Relaxed structures: WIr3Co2

The outermost plane of Co on both faces of a (110) film of WIr3Co2 was replaced by Ni, Cu or Ru. The film has 18 atoms in its cell. They relaxed, at the in-plane lattice that an earlier step gave it.

A (110) film of WIr3Co2, about 8 Å thick (on the ordered crystal's own axes), spin-polarized, relaxed in PBEsol:
18
Lattice="4.5559 0.0014 0 -1.5742 6.8507 0 0 0 19.7632" pbc="T T F"
Ir 1.064 5.566 6.606
Co -0.355 2.356 6.81
Ir 1.835 3.233 7.413
W -1.156 6.665 7.356
Ir 2.68 0.91 8.163
Co -0.406 4.279 8.23
Co 0.421 1.895 9.036
Ir 1.888 5.264 9.027
Ir 2.671 2.914 9.882
W -0.394 6.339 9.882
Ir 3.455 0.564 10.736
Co 0.365 3.931 10.727
Co 1.193 1.548 11.534
Ir 2.662 4.918 11.6
Ir 3.508 2.595 12.351
W 0.368 6.012 12.407
Co 1.141 3.471 12.953
Ir 4.278 0.262 13.157

A (110) film of WIr3Co2, about 8 Å thick (on the ordered crystal's own axes), with Ni for the outermost Co, spin-polarized, relaxed in PBEsol:
18
Lattice="4.5559 0.0014 0 -1.5742 6.8507 0 0 0 19.5507" pbc="T T F"
Ir 1.061 5.562 6.505
Ni -0.364 2.323 6.695
Ir 1.825 3.237 7.316
W -1.156 6.686 7.26
Ir 2.665 0.907 8.057
Co -0.4 4.294 8.146
Co 0.427 1.886 8.941
Ir 1.892 5.261 8.916
Ir 2.671 2.914 9.775
W -0.394 6.339 9.775
Ir 3.45 0.567 10.634
Co 0.36 3.941 10.609
Co 1.187 1.533 11.404
Ir 2.678 4.921 11.494
Ir 3.517 2.591 12.235
W 0.369 5.991 12.29
Ni 1.151 3.504 12.856
Ir 4.281 0.266 13.046

A (110) film of WIr3Co2, about 8 Å thick (on the ordered crystal's own axes), with Cu for the outermost Co, spin-polarized, relaxed in PBEsol:
18
Lattice="4.5559 0.0014 0 -1.5742 6.8507 0 0 0 19.5507" pbc="T T F"
Ir 1.081 5.559 6.507
Cu -0.4 2.374 6.601
Ir 1.817 3.255 7.325
W -1.153 6.62 7.272
Ir 2.673 0.919 8.045
Co -0.409 4.308 8.152
Co 0.431 1.87 8.938
Ir 1.887 5.257 8.936
Ir 2.671 2.914 9.775
W -0.394 6.339 9.775
Ir 3.456 0.571 10.615
Co 0.356 3.957 10.613
Co 1.195 1.519 11.398
Ir 2.669 4.909 11.506
Ir 3.526 2.573 12.226
W 0.365 6.057 12.279
Cu 1.187 3.453 12.95
Ir 4.262 0.269 13.044

A (110) film of WIr3Co2, about 8 Å thick (on the ordered crystal's own axes), with Ru for the outermost Co, spin-polarized, relaxed in PBEsol:
18
Lattice="4.5559 0.0014 0 -1.5742 6.8507 0 0 0 19.5507" pbc="T T F"
Ir 1.007 5.567 6.5
Ru -0.295 2.259 6.583
W -1.18 6.747 7.207
Ir 1.871 3.22 7.294
Ir 2.634 0.878 8.082
Co -0.372 4.256 8.193
Co 0.418 1.93 8.934
Ir 1.905 5.275 8.887
Ir 2.671 2.914 9.775
W -0.394 6.339 9.775
Co 0.369 3.897 10.617
Ir 3.438 0.553 10.664
Co 1.159 1.571 11.358
Ir 2.708 4.95 11.469
Ir 3.472 2.608 12.257
W 0.392 5.93 12.344
Ru 1.082 3.568 12.968
Ir 4.336 0.261 13.051
